Relaxed structures: Pd

In pure Pd, a fraction x of the Pd atoms was replaced by Pt. Every composition used one cell of 4 atoms, and the atoms and the lattice relaxed.

Pd3Pt (Pm-3m), relaxed in r2SCAN (VASP):
{"group": "Pm-3m", "cell": {"a": 3.918}, "sites": [["Pd", "3c", 0, 0.5, 0.5], ["Pt", "1a", 0, 0, 0]]}

PdPt (P4/mmm), relaxed in r2SCAN (VASP):
{"group": "P4/mmm", "cell": {"a": 2.771, "c": 3.932}, "sites": [["Pd", "1d", 0.5, 0.5, 0.5], ["Pt", "1a", 0, 0, 0]]}
